Crystal record: CuSnO2 (I4mm)

CuSnO2 was built from MgSnO2 (Cmc21; itself made from SnO by substitution) by replacing Mg by Zn, then replacing Zn by Cu.

The geometry is from PBE (GPAW, 800 eV cutoff) under symmetry constraints. Single-point runs followed with r2SCAN (VASP). Values from the machine-learned potential MACE-MPA-0 follow a separate relaxation.

Computing times, on virtual CPUs of a shared server
Method | k-points | One run
PBE (GPAW) | 10×10×10 | 3.1 min on 8 CPUs
r2SCAN (VASP) | 10×10×10 | not given
MACE-MPA-0 | n/a | under 1 s on 1 CPU
One run is the wall time to compute the 4-atom cell from scratch, at fixed geometry with those k-points, plus any analysis of its bands, orbitals and charges, which differs between methods.

The density of states is a broadened average over interpolated bands, and can be 20% or more from the value at the Fermi level itself. PBE often misses the gap of magnetic compounds like this one. The spins were started parallel, and another order may lie lower.

Formation energy (eV/atom): PBE gives −0.856, MACE-MPA-0 gives −1.031
Spin moment per atom (μB): PBE gives 0.06, r2SCAN gives 0.24
Volume per atom (Å³): PBE gives 16.07, MACE-MPA-0 gives 16.20
Bulk modulus (GPa): MACE-MPA-0 gives 105
Density of states at E_F (states/eV per atom): PBE gives 0.59, r2SCAN gives 0.45

It has no band gap in PBE, and the states at the Fermi level are mainly Cu d and O p. With 13×13×13 k-points in place of 10×10×10, PBE gives a spin moment per atom of 0.00 μB. LDA in the program VASP disagrees on the volume per atom, giving 14.86 Å³. Local-orbital PBE+D3(BJ) in the program CP2K has no result, as it failed a test of convergence.

At 0 K, MACE-MPA-0 finds no imaginary vibration in a supercell of 32 atoms.

The crystal is tetragonal (I4mm). Its primitive cell in fractional coordinates:
a, b, c = 3.866, 3.866, 5.096 Å; α, β, γ = 67.71°, 112.29°, 90°
O 0.4882 0.0118 0.4764
O 0.9882 0.5118 0.4764
Cu 0.4154 0.5846 0.3308
Sn 0.1082 0.8918 0.7163